Orthorhombic Ca2Pd4SiGeBi2 from first principles

This crystal was built from CaPd2SiAs (I4mm) by replacing 50% of the Si by Ge in an ordered pattern, then replacing As by Bi.

Structure relaxed by PBEsol in a DFT program. Relaxed separately: the hybrid HSE06, the machine-learned potential SevenNet-0 and r2SCAN.

Computing times, on virtual CPUs of a shared Intel Xeon server
Method | k-points | One run
PBEsol | 6×6×5 | 2.7 min on 1 CPU
r2SCAN | 6×6×5 | 2.4 min on 1 CPU
HSE06 | 6×6×5 | 2.2 min on 8 CPUs
SevenNet-0 | n/a | under 1 s on 1 CPU
One run is the wall time to compute the 10-atom cell from scratch, at fixed geometry with those k-points, plus any analysis of its bands, orbitals and charges, which differs between methods.

HSE06 tends to make a metal's bands too wide and its moments too large, so a GGA is often nearer to measurement. The density of states is a broadened average over interpolated bands, and can be 20% or more from the value at the Fermi level itself.

The crystal is orthorhombic, Amm2 (No. 38), with a = 6.376 Å, b = 6.191 Å, c = 10.650 Å. Its sites are Ge 2a (0, 0, 0.3599); Si 2b (1/2, 0, 0.8567); Ca 2a (0, 0, 0.9833), 2b (1/2, 0, 0.4912); Bi 2b (1/2, 0, 0.1112), 2a (0, 0, 0.6211); Pd 8f (0.261, 0.253, 0.2669).

Property | Method and value
Formation energy (eV/atom) | PBEsol gives −0.616, HSE06 gives −0.712, SevenNet-0 gives −0.611, r2SCAN gives −0.623
Volume per atom (Å³) | PBEsol gives 21.02, HSE06 gives 21.46, SevenNet-0 gives 22.22, r2SCAN gives 21.46
Density of states at E_F (states/eV per atom) | PBEsol gives 0.48, HSE06 gives 0.37, r2SCAN gives 0.46
Highest phonon at Γ (cm⁻¹) | PBEsol gives 327, SevenNet-0 gives 348, r2SCAN gives 315

It has no band gap in PBEsol. It has none in HSE06 either.

At 0 K, PBEsol finds it unstable, with imaginary vibration at the zone centre (down to 34i cm⁻¹).